Relaxed structures: MgTi2O5

Biaxial strain was applied to MgTi2O5 in the (001) plane. Positive strain is tensile. The atoms and the rest of the lattice relaxed, so that the only stress is the imposed one.

MgTi2O5 (Cmcm), -2% biaxial strain in the (001) plane, relaxed in PBE (Quantum ESPRESSO):
{"group": "Cmcm", "cell": {"a": 3.678, "b": 9.619, "c": 10.296}, "sites": [["Mg", "4c", 0, 0.1942, 0.75], ["O", "4c", 0, 0.2149, 0.25], ["O", "8f", 0, 0.0479, 0.6116], ["O", "8f", 0, 0.3133, 0.563], ["Ti", "8f", 0, 0.1327, 0.0686]]}

MgTi2O5 (Cmcm), -1% biaxial strain in the (001) plane, relaxed in PBE (Quantum ESPRESSO):
{"group": "Cmcm", "cell": {"a": 3.716, "b": 9.717, "c": 10.207}, "sites": [["Mg", "4c", 0, 0.1951, 0.75], ["O", "4c", 0, 0.2155, 0.25], ["O", "8f", 0, 0.0469, 0.6122], ["O", "8f", 0, 0.3137, 0.5626], ["Ti", "8f", 0, 0.1325, 0.0679]]}

MgTi2O5 (Cmcm), +2% biaxial strain in the (001) plane, other dimensions held, relaxed in PBE (Quantum ESPRESSO):
{"group": "Cmcm", "cell": {"a": 3.828, "b": 10.012, "c": 10.125}, "sites": [["Mg", "4c", 0, 0.1968, 0.75], ["O", "4c", 0, 0.2145, 0.25], ["O", "8f", 0, 0.0448, 0.6125], ["O", "8f", 0, 0.3137, 0.562], ["Ti", "8f", 0, 0.1319, 0.0669]]}
